Relaxed structures: BiOBr

One point defect at a time was put into BiOBr: Br vacancy; Bi vacancy; H interstitial. The perfect cell has 24 atoms. Its lattice was held, and the atoms relaxed.

BiOBr (P4/nmm), relaxed in rVV10:
{"group": "P4/nmm", "origin": 2, "cell": {"a": 3.985, "c": 8.214}, "sites": [["Bi", "2c", 0.25, 0.25, 0.1548], ["Br", "2c", 0.25, 0.25, 0.6527], ["O", "2a", 0.25, 0.75, 0]]}

A neutral Br vacancy in BiOBr (P4/nmm), 24-atom cell, spin-polarized, relaxed in rVV10:
{"group": "I4mm", "cell": {"a": 7.969, "c": 16.428}, "sites": [["Bi", "2a", 0, 0, 0.076], ["Bi", "2a", 0, 0, 0.5779], ["Bi", "4b", 0, 0.5, 0.0776], ["Bi", "8c", 0.2498, 0.2498, 0.423], ["Br", "2a", 0, 0, 0.8267], ["Br", "4b", 0, 0.5, 0.3259], ["Br", "8c", 0.2458, 0.2458, 0.1747], ["O", "8d", 0, 0.2478, 0.5004], ["O", "8d", 0, 0.2512, 0.9984]]}

A neutral Bi vacancy in BiOBr (P4/nmm), 24-atom cell, spin-polarized, relaxed in rVV10:
{"group": "I4mm", "cell": {"a": 7.969, "c": 16.428}, "sites": [["Bi", "2a", 0, 0, 0.1684], ["Bi", "4b", 0, 0.5, 0.1738], ["Bi", "8c", 0.2464, 0.2464, 0.8221], ["Br", "2a", 0, 0, 0.4273], ["Br", "2a", 0, 0, 0.9224], ["Br", "4b", 0, 0.5, 0.4348], ["Br", "8c", 0.2489, 0.2489, 0.5741], ["O", "8d", 0, 0.2415, 0.2455], ["O", "8d", 0, 0.2762, 0.7564]]}

A neutral H interstitial in BiOBr (P4/nmm), 24-atom cell, relaxed in rVV10:
25
Lattice="0 7.9691 0 -7.9691 0 0 3.9846 3.9846 8.2138" pbc="T T T"
O -3.987 0.057 0.057
O -5.969 6.007 0.129
H -6.204 1.27 0.152
Bi -1.984 4.022 1.195
Bi -1.925 8.061 1.191
Bi -6.005 3.983 1.258
Bi -5.833 7.675 1.763
Br -4.004 1.992 2.833
Br 0.046 1.996 2.811
Br -3.812 5.882 2.938
Br -0.046 5.955 2.885
Br 1.97 3.99 5.312
Br -1.971 8.046 5.348
Br 1.967 8.035 5.325
Br -1.971 3.992 5.36
Bi -4.101 6.076 6.763
Bi 0.043 6.011 6.862
Bi -3.942 10.095 6.986
Bi -0.03 10.052 7.008
O -2.037 6.141 7.966
O -3.995 4.094 8.149
O 1.991 6.031 8.123
O -3.976 8.001 8.174
O -0.022 7.977 8.199
O 2.003 9.993 8.206
